Hf4ZrC2N3 (I4mm)

The starting structure is that of HfN (Fm-3m), with 1/5 of the Hf replaced by Zr and 2/5 of the N replaced by C in one ordered arrangement.

How was it computed?
Our DFT code relaxed the cell in r2SCAN, with our DFT code's soft PAW datasets, plane waves to 500 eV, Gaussian smearing of 0.1 eV. A copy was also relaxed with PBEsol (our DFT code) and the machine-learned potential PET-OMat-S.

Computing times, on virtual CPUs of a shared AMD EPYC server
Method | k-points | One run
r2SCAN (our DFT code) | 9×9×9 | 1.9 min on 1 CPU
r2SCAN (VASP) | 9×9×9 | not given
PBEsol (our DFT code) | 9×9×9 | 77 s on 1 CPU
HSE06 (our DFT code) | 9×9×9 | 56 s on 16 CPUs
HISS (our DFT code) | 9×9×9 | 56 s on 16 CPUs
PET-OMat-S | n/a | under 1 s on 1 CPU
One run is the wall time to compute the 10-atom cell from scratch, at fixed geometry with those k-points, plus any analysis of its bands, orbitals and charges, which differs between methods.

The formation energy's elemental references include diamond-cubic C. The density of states is a broadened average over interpolated bands, and can be 20% or more from the value at the Fermi level itself.

Where are the atoms?
The crystal is tetragonal (I4mm). Its primitive cell in fractional coordinates:
a, b, c = 3.243, 3.243, 11.708 Å; α, β, γ = 97.96°, 82.04°, 90°
C 0.8984 0.1016 0.2033
C 0.5025 0.4975 0.995
N 0.2971 0.7029 0.4059
N 0.7 0.3 0.6001
N 0.102 0.898 0.796
Zr 0.4005 0.5995 0.1989
Hf 0.9997 0.0003 0.0005
Hf 0.801 0.199 0.398
Hf 0.1998 0.8002 0.6003
Hf 0.599 0.401 0.802

What does the calculation predict?
Formation energy (eV/atom): r2SCAN gives −1.609, PBEsol gives −1.545, PET-OMat-S gives −1.507
Volume per atom (Å³): r2SCAN gives 12.08, PBEsol gives 11.85, PET-OMat-S gives 12.13
Bulk modulus (GPa): PBEsol gives 265, PET-OMat-S gives 233
Density of states at E_F (states/eV per atom): r2SCAN gives 0.23, PBEsol gives 0.25

It has no band gap in r2SCAN, and the states at the Fermi level are mainly Hf d. It has none in HSE06 or HISS either.

What is known of its stability?
At 0 K, PBEsol finds no imaginary vibration at the zone centre.